Relaxed structures: NiO2

Biaxial strain was applied to NiO2 in the (0001) plane. Positive strain is tensile. The atoms and the rest of the lattice relaxed, so that the only stress is the imposed one.

NiO2 (P-3m1), -1.5% biaxial strain in the (0001) plane, relaxed in PBE+D3(BJ) (VASP) (doubtful):
{"group": "P-3m1", "cell": {"a": 2.776, "c": 4.451}, "sites": [["Ni", "1b", 0, 0, 0.5], ["O", "2d", "1/3", "2/3", 0.2839]]}

NiO2 (P-3m1), -0.75% biaxial strain in the (0001) plane, relaxed in PBE+D3(BJ) (VASP) (doubtful):
{"group": "P-3m1", "cell": {"a": 2.797, "c": 4.422}, "sites": [["Ni", "1b", 0, 0, 0.5], ["O", "2d", "1/3", "2/3", 0.2846]]}

NiO2 (P-3m1), +0.75% biaxial strain in the (0001) plane, relaxed in PBE+D3(BJ) (VASP) (doubtful):
{"group": "P-3m1", "cell": {"a": 2.839, "c": 4.358}, "sites": [["Ni", "1b", 0, 0, 0.5], ["O", "2d", "1/3", "2/3", 0.2857]]}

NiO2 (P-3m1), +1.5% biaxial strain in the (0001) plane, relaxed in PBE+D3(BJ) (VASP) (doubtful):
{"group": "P-3m1", "cell": {"a": 2.861, "c": 4.324}, "sites": [["Ni", "1b", 0, 0, 0.5], ["O", "2d", "1/3", "2/3", 0.2862]]}

NiO2 (P-3m1), +1.5% biaxial strain in the (0001) plane, other dimensions held, relaxed in PBE+D3(BJ) (VASP) (doubtful):
{"group": "P-3m1", "cell": {"a": 2.861, "c": 4.388}, "sites": [["Ni", "1b", 0, 0, 0.5], ["O", "2d", "1/3", "2/3", 0.2891]]}
